Relaxed structures: Ca2Ni3O8

In Ca2Ni3O8, a fraction x of the Ca atoms was replaced by Mg. Every composition used one cell of 13 atoms with 2 of these sites, and the atoms and the lattice relaxed.

Ca2Ni3O8 (C2/m), relaxed in HSE06 (VASP):
{"group": "C2/m", "cell": {"a": 10.912, "b": 5.717, "c": 4.864, "beta": 109.3}, "sites": [["Ca", "4i", 0.2229, 0.5, 0.167], ["Ni", "2a", 0, 0, 0], ["Ni", "4h", 0, 0.2527, 0.5], ["O", "4i", 0.0934, 0, 0.3983], ["O", "4i", 0.0994, 0.5, 0.461], ["O", "8j", 0.0981, 0.222, 0.8882]]}

Ca2Ni3O8 (C2/m), relaxed in PBEsol (VASP):
{"group": "C2/m", "cell": {"a": 10.796, "b": 5.757, "c": 4.889, "beta": 109.36}, "sites": [["Ca", "4i", 0.2219, 0.5, 0.1643], ["Ni", "2a", 0, 0, 0], ["Ni", "4h", 0, 0.2519, 0.5], ["O", "4i", 0.0941, 0, 0.4005], ["O", "4i", 0.1016, 0.5, 0.463], ["O", "8j", 0.0994, 0.2224, 0.8885]]}

Ca2Ni3O8 (C2/m), relaxed in r2SCAN (VASP):
{"group": "C2/m", "cell": {"a": 10.913, "b": 5.748, "c": 4.888, "beta": 109.33}, "sites": [["Ca", "4i", 0.2232, 0.5, 0.1665], ["Ni", "2a", 0, 0, 0], ["Ni", "4h", 0, 0.2526, 0.5], ["O", "4i", 0.0941, 0, 0.3995], ["O", "4i", 0.1013, 0.5, 0.463], ["O", "8j", 0.0986, 0.2227, 0.889]]}

CaMgNi3O8 (Cm), relaxed in PBEsol (VASP):
{"group": "Cm", "cell": {"a": 10.28, "b": 5.711, "c": 4.838, "beta": 108.72}, "sites": [["Ca", "2a", 0.2205, 0.5, 0.1573], ["Mg", "2a", 0.2838, 0, 0.8552], ["Ni", "2a", 0.0005, 0, 0.9961], ["Ni", "4b", 0.4977, 0.2475, 0.4995], ["O", "2a", 0.0975, 0, 0.4001], ["O", "2a", 0.1033, 0.5, 0.4673], ["O", "2a", 0.3912, 0, 0.5584], ["O", "2a", 0.4005, 0.5, 0.5984], ["O", "4b", 0.1076, 0.2136, 0.8808], ["O", "4b", 0.396, 0.2656, 0.1033]]}

CaMgNi3O8 (Cm), relaxed in r2SCAN (VASP):
{"group": "Cm", "cell": {"a": 10.362, "b": 5.699, "c": 4.832, "beta": 108.73}, "sites": [["Ca", "2a", 0.2215, 0.5, 0.1586], ["Mg", "2a", 0.2831, 0, 0.8536], ["Ni", "2a", 0.0003, 0, 0.9959], ["Ni", "4b", 0.4977, 0.2468, 0.4996], ["O", "2a", 0.0976, 0, 0.3993], ["O", "2a", 0.103, 0.5, 0.467], ["O", "2a", 0.3918, 0, 0.5606], ["O", "2a", 0.4005, 0.5, 0.599], ["O", "4b", 0.1071, 0.2133, 0.8812], ["O", "4b", 0.3963, 0.2646, 0.1023]]}

Mg2Ni3O8 (C2/m), relaxed in HSE06 (VASP):
{"group": "C2/m", "cell": {"a": 9.916, "b": 5.566, "c": 4.73, "beta": 107.48}, "sites": [["Mg", "4i", 0.2185, 0.5, 0.1402], ["Ni", "2a", 0, 0, 0], ["Ni", "4h", 0, 0.254, 0.5], ["O", "4i", 0.1016, 0, 0.3979], ["O", "4i", 0.1063, 0.5, 0.4323], ["O", "8j", 0.1116, 0.2253, 0.8878]]}

Mg2Ni3O8 (C2/m), relaxed in PBEsol (VASP):
{"group": "C2/m", "cell": {"a": 9.874, "b": 5.614, "c": 4.76, "beta": 107.97}, "sites": [["Mg", "4i", 0.2182, 0.5, 0.1408], ["Ni", "2a", 0, 0, 0], ["Ni", "4h", 0, 0.2536, 0.5], ["O", "4i", 0.1029, 0, 0.4025], ["O", "4i", 0.1092, 0.5, 0.4383], ["O", "8j", 0.1127, 0.2257, 0.8899]]}
